Relaxed structures: Ba2ZrTiO6

Biaxial strain was applied to Ba2ZrTiO6 in the (110) plane. Positive strain is tensile. Indices refer to the conventional cell of the ordered crystal (P4/mmm). On the cubic axes of the simpler crystal in which Ti and Zr aren't told apart, (110) is of the type {100}. The atoms and the rest of the lattice relaxed, so that the only stress is the imposed one.

Ba2ZrTiO6 (P4/mmm), -3% biaxial strain in the (110) plane, relaxed in PBE (GPAW):
{"group": "Cmmm", "cell": {"a": 7.985, "b": 8.405, "c": 4.025}, "sites": [["Ba", "4e", 0.25, 0.25, 0], ["O", "2a", 0, 0, 0], ["O", "2b", 0, 0.5, 0], ["O", "4h", 0.2418, 0.5, 0.5], ["O", "4j", 0, 0.256, 0.5], ["Ti", "2c", 0, 0.5, 0.5], ["Zr", "2d", 0, 0, 0.5]]}

Ba2ZrTiO6 (P4/mmm), +1.5% biaxial strain in the (110) plane, relaxed in PBE (GPAW):
{"group": "Cmmm", "cell": {"a": 8.158, "b": 8.355, "c": 4.212}, "sites": [["Ba", "4e", 0.25, 0.25, 0], ["O", "2a", 0, 0, 0], ["O", "2b", 0, 0.5, 0], ["O", "4h", 0.2422, 0, 0.5], ["O", "4j", 0, 0.2435, 0.5], ["Ti", "2d", 0, 0, 0.5], ["Zr", "2c", 0, 0.5, 0.5]]}

Ba2ZrTiO6 (P4/mmm), +3% biaxial strain in the (110) plane, relaxed in PBE (GPAW):
{"group": "Cmmm", "cell": {"a": 8.091, "b": 8.479, "c": 4.274}, "sites": [["Ba", "4e", 0.25, 0.25, 0], ["O", "2a", 0, 0, 0], ["O", "2b", 0, 0.5, 0], ["O", "4h", 0.2415, 0, 0.5], ["O", "4j", 0, 0.2444, 0.5], ["Ti", "2d", 0, 0, 0.5], ["Zr", "2c", 0, 0.5, 0.5]]}

Ba2ZrTiO6 (P4/mmm), +3% biaxial strain in the (110) plane, other dimensions held, relaxed in PBE (GPAW):
{"group": "Cmmm", "cell": {"a": 8.232, "b": 8.479, "c": 4.274}, "sites": [["Ba", "4e", 0.25, 0.25, 0], ["O", "2a", 0, 0, 0], ["O", "2b", 0, 0.5, 0], ["O", "4h", 0.2419, 0, 0.5], ["O", "4j", 0, 0.2441, 0.5], ["Ti", "2d", 0, 0, 0.5], ["Zr", "2c", 0, 0.5, 0.5]]}
